TaPt2S3Se3 (Cm)

The starting structure is that of PtSe2 (P-3m1), with 1/3 of the Pt replaced by Ta and 1/2 of the Se replaced by S in one ordered arrangement.

The geometry is from r2SCAN+D3(BJ) (VASP, 450 eV cutoff) under symmetry constraints. Single-point runs followed with the hybrid HSE06+D3(BJ) (VASP). Values from rev-vdW-DF2 (VASP) follow a separate relaxation.

Computing times, on virtual CPUs of a shared AMD EPYC server
Method | k-points | One run
r2SCAN+D3(BJ) (VASP) | 9×9×4 | not given
r2SCAN+D3(BJ) (GPAW) | 9×9×4 | 18 min on 8 CPUs
rev-vdW-DF2 (VASP) | 9×9×4 | not given
HSE06+D3(BJ) (VASP) | 8×8×4 | not given
One run is the wall time to compute the 9-atom cell from scratch, at fixed geometry with those k-points, plus any analysis of its bands, orbitals and charges, which differs between methods. HSE06+D3(BJ) (VASP) takes its exact exchange from every second k-point along each axis.

The formation energy's elemental references include the S8 molecule. HSE06+D3(BJ) tends to make a metal's bands too wide and its moments too large, so a GGA is often nearer to measurement. The density of states is a broadened average over interpolated bands, and can be 20% or more from the value at the Fermi level itself. The k-mesh alone can make changes of about 3% in the density of states, so its trend here is hardly resolved.

data_TaPt2S3Se3
_symmetry_space_group_name_H-M 'Cm'
_symmetry_Int_Tables_number 8
_cell_length_a 12.937
_cell_length_b 3.552
_cell_length_c 8.377
_cell_angle_alpha 90
_cell_angle_beta 105.51
_cell_angle_gamma 90
loop_
_atom_site_label
_atom_site_fract_x
_atom_site_fract_y
_atom_site_fract_z
S1 0.3134 0 0.3469
S2 0.6887 0 0.6491
S3 0.6338 0 0.0548
Se1 0.0342 0 0.3122
Se2 0.9695 0 0.6937
Se3 0.3647 0 0.9597
Ta1 0.3134 0 0.6249
Pt1 0.0036 0 0.0038
Pt2 0.6788 0 0.3548

Property | Method and value
Formation energy (eV/atom) | r2SCAN+D3(BJ) gives −0.611, rev-vdW-DF2 gives −0.555
Volume per atom (Å³) | r2SCAN+D3(BJ) gives 20.61, rev-vdW-DF2 gives 20.34
Density of states at E_F (states/eV per atom) | r2SCAN+D3(BJ) gives 0.48, HSE06+D3(BJ) gives 0.32, rev-vdW-DF2 gives 0.49

It has no band gap in r2SCAN+D3(BJ), and the states at the Fermi level are mainly Pt d and Ta d. It has none in HSE06+D3(BJ) either.